Ti2V4O9 (P-3c1)

The starting structure is that of Mn4Nb2O9 (P-3c1), with Mn replaced by V, and Nb replaced by Ti.

Method
VASP relaxed the atoms and the lattice in PBE+U, with PBE PAW potentials (O, Ti_pv, V_pv), a 520 eV cutoff, Gaussian smearing of 0.05 eV, U = 3.25 eV on V d and 5×5×2 k-points along the computed cell's own vectors. r2SCAN was run once at that geometry, with no U, from the same starting spins. The spins are collinear and spin–orbit coupling is left out, so no moment has an orbital part. An atom's moment is the part within a sphere round it, so the atoms' moments needn't add up to the cell's. In a test, such moments on V to Ni lay typically 0.2 to 0.4 μB from measured ordered moments. In a test, a search of spin orders like the one below ended with antiparallel spins for three in four known antiferromagnets, and with parallel ones for seven in eight ferromagnets.

Computing times, on virtual CPUs of a shared Intel Xeon server
Method | k-points | Work | Runs | Total CPU time
PBE+U (VASP) | 5×5×2 | 1 cell of 30 atoms, relaxed | 8 | 3.9 h
r2SCAN (VASP) | 5×5×2 | 1 cell of 30 atoms, fixed geometry | 1 | 68 min
A total includes any relaxation, mostly from another method's geometry, and further runs for band edges, spin states, other properties or references, whose cells and meshes can differ.

The PBE+U formation energy is against the pure elements, each relaxed by the same method but with no U on V. It includes the fitted corrections of Wang et al. (2021) that the Materials Project uses: −0.687 eV for each O and −1.700 eV for each V. In a test on known compounds, such values lay typically 0.05 eV per atom from measured enthalpies, and over 0.18 in one case of ten. It doesn't show whether the crystal is stable against other compounds.

Structure
The crystal is trigonal (P-3c1). Its 30-atom cell in POSCAR format:
Ti2V4O9
1.0
5.1399 0 0
-2.5699 4.4513 0
0 0 14.2318
O Ti V
18 4 8
Direct
0.7001 0.7001 0.75
0.2999 0 0.75
0 0.2999 0.75
0.2999 0.2999 0.25
0.7001 0 0.25
0 0.7001 0.25
0.3462 0.3142 0.911
0.968 0.6538 0.911
0.6858 0.032 0.911
0.6538 0.968 0.589
0.032 0.6858 0.589
0.3142 0.3462 0.589
0.6858 0.6538 0.411
0.968 0.3142 0.411
0.3462 0.032 0.411
0.3142 0.968 0.089
0.032 0.3462 0.089
0.6538 0.6858 0.089
0 0 0.6463
0 0 0.8537
0 0 0.3537
0 0 0.1463
0.6667 0.3333 0.8145
0.6667 0.3333 0.3145
0.6667 0.3333 0.5141
0.6667 0.3333 0.0141
0.3333 0.6667 0.6855
0.3333 0.6667 0.1855
0.3333 0.6667 0.9859
0.3333 0.6667 0.4859

Spin moments in μB, in the same order of atoms:
PBE+U: 0.00 0.00 0.00 0.00 0.00 0.00 −0.01 −0.01 −0.01 0.01 0.01 0.01 −0.01 −0.01 −0.01 0.01 0.01 0.01 −0.01 0.01 0.01 −0.01 1.86 1.86 −2.52 −2.52 −1.86 −1.86 2.52 2.52
r2SCAN: 0.00 0.00 0.00 0.00 0.00 0.00 −0.01 −0.01 −0.01 0.01 0.01 0.01 −0.01 −0.01 −0.01 0.01 0.01 0.01 −0.02 0.02 0.02 −0.02 1.81 1.81 −2.32 −2.32 −1.81 −1.81 2.32 2.32

Results
Net spin moment of the 30-atom cell: PBE+U gives 0.00 μB, r2SCAN gives 0.00 μB
Formation energy: PBE+U gives −2.842 eV/atom
Volume: PBE+U gives 10.85 Å³ per atom

In PBE+U the state given has antiparallel spins that cancel, and a gap at the computed k-points. Its spins started with sizes of 3 μB on V. The crystal was first relaxed from a start with parallel spins, and two other patterns of signs were then tried at that geometry. The lower lay 58 meV per atom of V below the first state, so it was relaxed in its turn and is the one given. The first had parallel spins, with a net moment of 20.00 μB for this cell. An order that wasn't tried may lie lower. The relaxation kept the symmetry of the atoms and their starting spins. Any distortions of under 0.02 Å were then averaged out.